Computed properties of LaPt2GeSi (P4/nmm)

The starting structure is that of LaPt2Ge2 (P4/nmm), with half of the Ge replaced by Si in one ordered arrangement.

How was it computed?
We optimised the atoms and lattice with plane-wave PBE in VASP, keeping the symmetry. For comparison we relaxed it with the machine-learned potential PET-MAD-S 1.6.

Computing times, on virtual CPUs of a shared server
Method | k-points | One run
PBE (VASP) | 7×7×3 | 1.8 min on 2 CPUs
PET-MAD-S 1.6 | n/a | under 1 s on 1 CPU
One run is the wall time to compute the 10-atom cell from scratch, at fixed geometry with those k-points, plus any analysis of its bands, orbitals and charges, which differs between methods.

The density of states is a broadened average over interpolated bands, and can be 20% or more from the value at the Fermi level itself. The k-mesh alone can make changes of about 3% in the density of states, so its trend here is hardly resolved.

Where are the atoms?
The crystal is tetragonal (P4/nmm). Its primitive cell in JSON:
{"lattice_angstrom": [[4.3608, 0.0, 0.0], [0.0, 4.3608, 0.0], [0.0, 0.0, 10.0637]], "species": ["Si", "Si", "Ge", "Ge", "La", "La", "Pt", "Pt", "Pt", "Pt"], "fractional": [[0.5, 0.5, 0.5], [0.0, 0.0, 0.5], [0.0, 0.5, 0.8645], [0.5, 0.0, 0.1355], [0.0, 0.5, 0.2572], [0.5, 0.0, 0.7428], [0.5, 0.5, 0.0], [0.0, 0.0, 0.0], [0.0, 0.5, 0.6119], [0.5, 0.0, 0.3881]]}

What does the calculation predict?
Property | PBE | PET-MAD-S 1.6
Formation energy (eV/atom) | −1.041 | −1.104
Bulk modulus (GPa) | n/a | 118
Density of states within 0.4 eV of E_F (states/eV per atom) | 0.52 | n/a

What is known of its stability?
At 0 K, PET-MAD-S 1.6 finds no imaginary vibration in a supercell of 40 atoms.